Relaxed structures: Zr5InPb3

In Zr5InPb3, one Zr atom in 20 (7-fold site) was replaced by Na, Sc or Mo. All runs used one cell of 36 atoms, in which the atoms and the lattice relaxed.

Zr5InPb3 (P63/mcm), relaxed in r2SCAN:
{"group": "P6_3/mcm", "cell": {"a": 8.907, "c": 6.011}, "sites": [["In", "2b", 0, 0, 0], ["Pb", "6g", 0, 0.3832, 0.75], ["Zr", "4d", "1/3", "2/3", 0], ["Zr", "6g", 0, 0.2788, 0.25]]}

Zr5InPb3 (P63/mcm), relaxed in PBEsol:
{"group": "P6_3/mcm", "cell": {"a": 8.819, "c": 5.95}, "sites": [["In", "2b", 0, 0, 0], ["Pb", "6g", 0, 0.3821, 0.75], ["Zr", "4d", "1/3", "2/3", 0], ["Zr", "6g", 0, 0.28, 0.25]]}

Zr5InPb3 (P63/mcm), relaxed in HSE06:
{"group": "P6_3/mcm", "cell": {"a": 8.873, "c": 5.993}, "sites": [["In", "2b", 0, 0, 0], ["Pb", "6g", 0, 0.3836, 0.75], ["Zr", "4d", "1/3", "2/3", 0], ["Zr", "6g", 0, 0.2788, 0.25]]}

Na substituting for Zr (7-fold site) in Zr5InPb3 (P63/mcm), 1 in 20, relaxed in r2SCAN:
{"group": "Amm2", "cell": {"a": 12.069, "b": 15.493, "c": 8.875}, "sites": [["In", "4c", 0.1246, 0, 0.995], ["In", "4c", 0.3772, 0, 0.0101], ["Na", "2b", 0.5, 0, 0.2942], ["Pb", "2a", 0, 0, 0.6145], ["Pb", "2b", 0.5, 0, 0.6215], ["Pb", "4c", 0.2456, 0, 0.3787], ["Pb", "4d", 0, 0.1917, 0.1903], ["Pb", "4e", 0.5, 0.19, 0.194], ["Pb", "8f", 0.2501, 0.1912, 0.8066], ["Zr", "2a", 0, 0, 0.2738], ["Zr", "4c", 0.253, 0, 0.7196], ["Zr", "4d", 0, 0.1401, 0.8591], ["Zr", "4e", 0.5, 0.1391, 0.8637], ["Zr", "8f", 0.1258, 0.167, 0.4985], ["Zr", "8f", 0.2454, 0.1407, 0.1349], ["Zr", "8f", 0.3746, 0.1689, 0.5037]]}

Na substituting for Zr (7-fold site) in Zr5InPb3 (P63/mcm), 1 in 20, relaxed in PBEsol:
{"group": "Amm2", "cell": {"a": 11.939, "b": 15.336, "c": 8.795}, "sites": [["In", "4c", 0.1248, 0, 0.9956], ["In", "4c", 0.3772, 0, 0.0094], ["Na", "2b", 0.5, 0, 0.295], ["Pb", "2a", 0, 0, 0.6157], ["Pb", "2b", 0.5, 0, 0.6218], ["Pb", "4c", 0.2463, 0, 0.3785], ["Pb", "4d", 0, 0.1912, 0.1899], ["Pb", "4e", 0.5, 0.1894, 0.1929], ["Pb", "8f", 0.25, 0.1906, 0.8073], ["Zr", "2a", 0, 0, 0.2752], ["Zr", "4c", 0.2529, 0, 0.7187], ["Zr", "4d", 0, 0.1405, 0.8587], ["Zr", "4e", 0.5, 0.1397, 0.862], ["Zr", "8f", 0.1258, 0.167, 0.4985], ["Zr", "8f", 0.2457, 0.1413, 0.136], ["Zr", "8f", 0.3746, 0.1691, 0.5035]]}

Na substituting for Zr (7-fold site) in Zr5InPb3 (P63/mcm), 1 in 20, relaxed in HSE06:
{"group": "Amm2", "cell": {"a": 12.036, "b": 15.447, "c": 8.833}, "sites": [["In", "4c", 0.1246, 0, 0.9946], ["In", "4c", 0.3772, 0, 0.0119], ["Na", "2b", 0.5, 0, 0.296], ["Pb", "2a", 0, 0, 0.6139], ["Pb", "2b", 0.5, 0, 0.6224], ["Pb", "4c", 0.245, 0, 0.3786], ["Pb", "4d", 0, 0.192, 0.1901], ["Pb", "4e", 0.5, 0.1904, 0.1942], ["Pb", "8f", 0.2501, 0.1913, 0.8061], ["Zr", "2a", 0, 0, 0.2733], ["Zr", "4c", 0.2535, 0, 0.7201], ["Zr", "4d", 0, 0.1401, 0.8587], ["Zr", "4e", 0.5, 0.1391, 0.8642], ["Zr", "8f", 0.126, 0.1671, 0.4982], ["Zr", "8f", 0.2447, 0.1411, 0.1342], ["Zr", "8f", 0.3747, 0.169, 0.5039]]}

Sc substituting for Zr (7-fold site) in Zr5InPb3 (P63/mcm), 1 in 20, relaxed in r2SCAN:
{"group": "Amm2", "cell": {"a": 12.037, "b": 15.425, "c": 8.903}, "sites": [["In", "4c", 0.1248, 0, 0.9986], ["In", "4c", 0.3755, 0, 0.0016], ["Pb", "2a", 0, 0, 0.6161], ["Pb", "2b", 0.5, 0, 0.6151], ["Pb", "4c", 0.2495, 0, 0.3823], ["Pb", "4d", 0, 0.1914, 0.1915], ["Pb", "4e", 0.5, 0.1904, 0.1927], ["Pb", "8f", 0.25, 0.1914, 0.8082], ["Sc", "2b", 0.5, 0, 0.2805], ["Zr", "2a", 0, 0, 0.2778], ["Zr", "4c", 0.2508, 0, 0.7205], ["Zr", "4d", 0, 0.1395, 0.8603], ["Zr", "4e", 0.5, 0.1389, 0.8607], ["Zr", "8f", 0.125, 0.1668, 0.5], ["Zr", "8f", 0.249, 0.1392, 0.1388], ["Zr", "8f", 0.3747, 0.168, 0.5015]]}

Sc substituting for Zr (7-fold site) in Zr5InPb3 (P63/mcm), 1 in 20, relaxed in PBEsol:
{"group": "Amm2", "cell": {"a": 11.911, "b": 15.276, "c": 8.815}, "sites": [["In", "4c", 0.1248, 0, 0.9988], ["In", "4c", 0.3755, 0, 0.0018], ["Pb", "2a", 0, 0, 0.6173], ["Pb", "2b", 0.5, 0, 0.6163], ["Pb", "4c", 0.2497, 0, 0.3813], ["Pb", "4d", 0, 0.191, 0.191], ["Pb", "4e", 0.5, 0.1899, 0.192], ["Pb", "8f", 0.25, 0.1909, 0.8087], ["Sc", "2b", 0.5, 0, 0.2818], ["Zr", "2a", 0, 0, 0.279], ["Zr", "4c", 0.2507, 0, 0.7195], ["Zr", "4d", 0, 0.1401, 0.8598], ["Zr", "4e", 0.5, 0.1396, 0.8601], ["Zr", "8f", 0.125, 0.1667, 0.4999], ["Zr", "8f", 0.249, 0.1399, 0.1393], ["Zr", "8f", 0.3747, 0.1679, 0.5013]]}

Sc substituting for Zr (7-fold site) in Zr5InPb3 (P63/mcm), 1 in 20, relaxed in HSE06:
{"group": "Amm2", "cell": {"a": 12.004, "b": 15.364, "c": 8.87}, "sites": [["In", "4c", 0.1248, 0, 0.9985], ["In", "4c", 0.3753, 0, 0.0014], ["Pb", "2a", 0, 0, 0.6156], ["Pb", "2b", 0.5, 0, 0.615], ["Pb", "4c", 0.249, 0, 0.3828], ["Pb", "4d", 0, 0.1916, 0.1917], ["Pb", "4e", 0.5, 0.1908, 0.1927], ["Pb", "8f", 0.25, 0.1915, 0.808], ["Sc", "2b", 0.5, 0, 0.2806], ["Zr", "2a", 0, 0, 0.2776], ["Zr", "4c", 0.2509, 0, 0.7205], ["Zr", "4d", 0, 0.1394, 0.8604], ["Zr", "4e", 0.5, 0.1388, 0.8609], ["Zr", "8f", 0.125, 0.1669, 0.5], ["Zr", "8f", 0.2489, 0.1391, 0.139], ["Zr", "8f", 0.3746, 0.168, 0.5014]]}

Mo substituting for Zr (7-fold site) in Zr5InPb3 (P63/mcm), 1 in 20, relaxed in r2SCAN:
{"group": "Amm2", "cell": {"a": 11.971, "b": 15.412, "c": 8.853}, "sites": [["In", "4c", 0.1256, 0, 0.0014], ["In", "4c", 0.38, 0, 0.0115], ["Mo", "2b", 0.5, 0, 0.2863], ["Pb", "2a", 0, 0, 0.6188], ["Pb", "2b", 0.5, 0, 0.6109], ["Pb", "4c", 0.2543, 0, 0.3831], ["Pb", "4d", 0, 0.1919, 0.1916], ["Pb", "4e", 0.5, 0.1868, 0.1889], ["Pb", "8f", 0.2499, 0.1914, 0.8077], ["Zr", "2a", 0, 0, 0.2805], ["Zr", "4c", 0.2536, 0, 0.7257], ["Zr", "4d", 0, 0.1398, 0.8612], ["Zr", "4e", 0.5, 0.1402, 0.8524], ["Zr", "8f", 0.1262, 0.1663, 0.4996], ["Zr", "8f", 0.2485, 0.141, 0.1378], ["Zr", "8f", 0.3765, 0.1658, 0.4979]]}

Mo substituting for Zr (7-fold site) in Zr5InPb3 (P63/mcm), 1 in 20, relaxed in PBEsol:
{"group": "Amm2", "cell": {"a": 11.849, "b": 15.254, "c": 8.773}, "sites": [["In", "4c", 0.1256, 0, 0.0013], ["In", "4c", 0.3797, 0, 0.0101], ["Mo", "2b", 0.5, 0, 0.2863], ["Pb", "2a", 0, 0, 0.6196], ["Pb", "2b", 0.5, 0, 0.6114], ["Pb", "4c", 0.2546, 0, 0.3824], ["Pb", "4d", 0, 0.1913, 0.1911], ["Pb", "4e", 0.5, 0.186, 0.1885], ["Pb", "8f", 0.2498, 0.1909, 0.8085], ["Zr", "2a", 0, 0, 0.2817], ["Zr", "4c", 0.2533, 0, 0.7243], ["Zr", "4d", 0, 0.1403, 0.8606], ["Zr", "4e", 0.5, 0.1408, 0.8514], ["Zr", "8f", 0.1262, 0.1663, 0.4997], ["Zr", "8f", 0.2487, 0.1413, 0.139], ["Zr", "8f", 0.3764, 0.1661, 0.4983]]}

Mo substituting for Zr (7-fold site) in Zr5InPb3 (P63/mcm), 1 in 20, relaxed in HSE06:
{"group": "Amm2", "cell": {"a": 11.933, "b": 15.357, "c": 8.814}, "sites": [["In", "4c", 0.1256, 0, 0.0015], ["In", "4c", 0.3799, 0, 0.0121], ["Mo", "2b", 0.5, 0, 0.2862], ["Pb", "2a", 0, 0, 0.619], ["Pb", "2b", 0.5, 0, 0.6106], ["Pb", "4c", 0.2542, 0, 0.3829], ["Pb", "4d", 0, 0.1922, 0.1919], ["Pb", "4e", 0.5, 0.1869, 0.1891], ["Pb", "8f", 0.2498, 0.1916, 0.8075], ["Zr", "2a", 0, 0, 0.2807], ["Zr", "4c", 0.254, 0, 0.7258], ["Zr", "4d", 0, 0.1398, 0.8614], ["Zr", "4e", 0.5, 0.1402, 0.8527], ["Zr", "8f", 0.1262, 0.1662, 0.4996], ["Zr", "8f", 0.2483, 0.1413, 0.1374], ["Zr", "8f", 0.3765, 0.1657, 0.4977]]}
